Relaxed structures: CoSi

One point defect at a time was put into CoSi: Si vacancy; Co vacancy. The perfect cell has 32 atoms. Its lattice was held, and the atoms relaxed.

A neutral Si vacancy in CoSi (P213), 32-atom cell, spin-polarized, relaxed in PBEsol (GPAW):
{"group": "R3", "cell": {"a": 12.442, "c": 7.619}, "sites": [["Co", "3a", 0, 0, 0.1457], ["Co", "9b", 0.0002, 0.4994, 0.1444], ["Co", "9b", 0.0452, 0.6998, 0.9524], ["Co", "9b", 0.0481, 0.2049, 0.9562], ["Co", "9b", 0.1346, 0.0148, 0.6148], ["Co", "9b", 0.1555, 0.4534, 0.9495], ["Si", "9b", 0.0216, 0.8862, 0.3874], ["Si", "9b", 0.0227, 0.387, 0.3862], ["Si", "9b", 0.0299, 0.8178, 0.7241], ["Si", "9b", 0.166, 0.8316, 0.1761], ["Si", "9b", 0.1912, 0.7163, 0.7125]]}
